Relaxed structures: MgCuP

In MgCuP, every Mg atom was replaced by Be or Sr. Each began in the structure of MgCuP, and the atoms and the lattice relaxed within its symmetry.

MgCuP (F-43m), relaxed in PBEsol (VASP):
{"group": "F-43m", "cell": {"a": 5.77}, "sites": [["Cu", "4b", 0, 0, 0.5], ["Mg", "4a", 0, 0, 0], ["P", "4c", 0.25, 0.25, 0.25]]}

MgCuP (F-43m), relaxed in PBEsol+D3(BJ) (GPAW):
{"group": "F-43m", "cell": {"a": 5.694}, "sites": [["Cu", "4b", 0, 0, 0.5], ["Mg", "4a", 0, 0, 0], ["P", "4c", 0.25, 0.25, 0.25]]}

BeCuP (F-43m), relaxed in PBEsol (VASP):
{"group": "F-43m", "cell": {"a": 5.298}, "sites": [["Be", "4a", 0, 0, 0], ["Cu", "4b", 0, 0, 0.5], ["P", "4c", 0.25, 0.25, 0.25]]}

BeCuP (F-43m), relaxed in r2SCAN (VASP):
{"group": "F-43m", "cell": {"a": 5.325}, "sites": [["Be", "4a", 0, 0, 0], ["Cu", "4b", 0, 0, 0.5], ["P", "4c", 0.25, 0.25, 0.25]]}

BeCuP (F-43m), relaxed in PBEsol+D3(BJ) (GPAW):
{"group": "F-43m", "cell": {"a": 5.248}, "sites": [["Be", "4a", 0, 0, 0], ["Cu", "4b", 0, 0, 0.5], ["P", "4c", 0.25, 0.25, 0.25]]}

SrCuP (F-43m), unstable to distortion according to a learned potential, relaxed in PBEsol (VASP):
{"group": "F-43m", "cell": {"a": 6.452}, "sites": [["Cu", "4b", 0, 0, 0.5], ["P", "4c", 0.25, 0.25, 0.25], ["Sr", "4a", 0, 0, 0]]}

SrCuP (F-43m), unstable to distortion according to a learned potential, relaxed in r2SCAN (VASP):
{"group": "F-43m", "cell": {"a": 6.543}, "sites": [["Cu", "4b", 0, 0, 0.5], ["P", "4c", 0.25, 0.25, 0.25], ["Sr", "4a", 0, 0, 0]]}

SrCuP (F-43m), unstable to distortion according to a learned potential, relaxed in PBEsol+D3(BJ) (GPAW):
{"group": "F-43m", "cell": {"a": 6.353}, "sites": [["Cu", "4b", 0, 0, 0.5], ["P", "4c", 0.25, 0.25, 0.25], ["Sr", "4a", 0, 0, 0]]}
